Relaxed structures: K6MnO4

One point defect at a time was put into K6MnO4: O vacancy (8-fold site); Mn vacancy. The perfect cell has 44 atoms. Its lattice was held, and the atoms relaxed.

A neutral O vacancy (8-fold site) in K6MnO4 (P63mc), 44-atom cell, spin-polarized, relaxed in PBEsol:
43
Lattice="8.4877 0 0 -4.2438 7.3505 0 0 0 13.0611" pbc="T T T"
K -1.613 3.902 0.915
K 1.673 3.934 0.931
K 0.059 6.796 0.915
Mn 4.285 2.426 1.581
O 2.615 1.473 2.25
O 5.951 1.465 2.272
O 4.275 4.349 2.25
O 0.03 4.883 2.893
K -2.429 6.303 2.861
K 0.033 2.046 3.104
K 2.488 6.299 3.104
K 4.293 0.535 4.145
K 2.723 3.328 4.106
K 5.927 3.365 4.145
Mn 0.16 4.808 4.842
O -0.094 3.043 5.604
O 1.561 5.91 5.604
O 4.24 2.453 6.158
K 6.653 1.059 6.356
K 1.764 1.267 6.399
K 4.028 5.189 6.399
K -1.745 3.9 7.554
K 1.529 4.018 7.564
K -0.006 6.912 7.554
Mn 4.196 2.478 8.185
O 5.884 1.503 8.836
O 2.552 1.513 8.868
O 4.21 4.384 8.868
O -0.058 4.934 9.429
K -0.008 2.093 9.645
K 2.427 6.311 9.645
K -2.446 6.312 9.65
K 4.243 0.542 10.736
K 5.896 3.405 10.736
K 2.588 3.406 10.759
Mn -0.003 4.902 11.436
O 0.019 2.975 12.086
O 1.677 5.846 12.086
O -1.655 5.856 12.13
O 4.282 2.428 12.649
K 6.69 1.038 12.857
K 1.865 1.056 12.851
K 4.262 5.208 12.851

A neutral Mn vacancy in K6MnO4 (P63mc), 44-atom cell, spin-polarized, relaxed in PBEsol:
43
Lattice="8.4877 0 0 -4.2438 7.3505 0 0 0 13.0611" pbc="T T T"
K 2.075 3.843 1.003
K 0.138 6.776 1.024
K 5.679 3.315 1.139
O 6.281 1.312 2.445
O 4.168 4.823 2.385
O 2.16 1.419 2.486
K -0.041 2.397 3.032
K -2.432 6.353 3.092
O 0.104 5.309 3.233
K 2.552 6.434 3.36
K 4.226 0.726 3.824
K 2.642 3.469 4.029
K 5.852 3.487 4.167
Mn 0.006 4.989 5.035
O -1.661 5.699 5.584
O -0.045 3.211 5.687
O 1.619 5.707 5.725
K 1.907 1.088 6.092
O 4.258 2.46 6.091
K 6.554 1.054 6.206
K 4.205 5.183 6.322
K -1.731 3.885 7.525
K -0.056 6.803 7.534
K 1.637 3.855 7.551
Mn 4.22 2.406 8.089
O 2.571 1.422 8.658
O 5.867 1.409 8.7
O 4.211 4.313 8.749
K 0.011 2.022 9.554
O -0.158 4.778 9.578
K 2.379 6.239 9.601
K -2.429 6.296 9.588
K 5.908 3.357 10.637
K 4.265 0.545 10.726
K 2.591 3.358 10.68
Mn -0.019 4.836 11.486
O 0.188 3.053 11.951
O -1.448 5.928 11.975
O 1.57 5.747 12.107
O 4.247 2.501 12.341
K 4.332 5.442 12.861
K 6.869 1.012 13.003
K 2.085 1.124 13.033
